Relaxed structures: ZrTiV2Pd12

In ZrTiV2Pd12, every Zr atom was replaced by Al, Nb, Hf or Ta. Each began in the structure of ZrTiV2Pd12, and the atoms and the lattice relaxed within its symmetry.

ZrTiV2Pd12 (I4/mmm), spin-polarized, relaxed in PBEsol (VASP):
{"group": "I4/mmm", "cell": {"a": 5.49, "c": 15.517}, "sites": [["Pd", "4c", 0, 0.5, 0], ["Pd", "4d", 0, 0.5, 0.25], ["Pd", "16m", 0.2474, 0.2474, 0.3729], ["Ti", "2b", 0, 0, 0.5], ["V", "4e", 0, 0, 0.2483], ["Zr", "2a", 0, 0, 0]]}
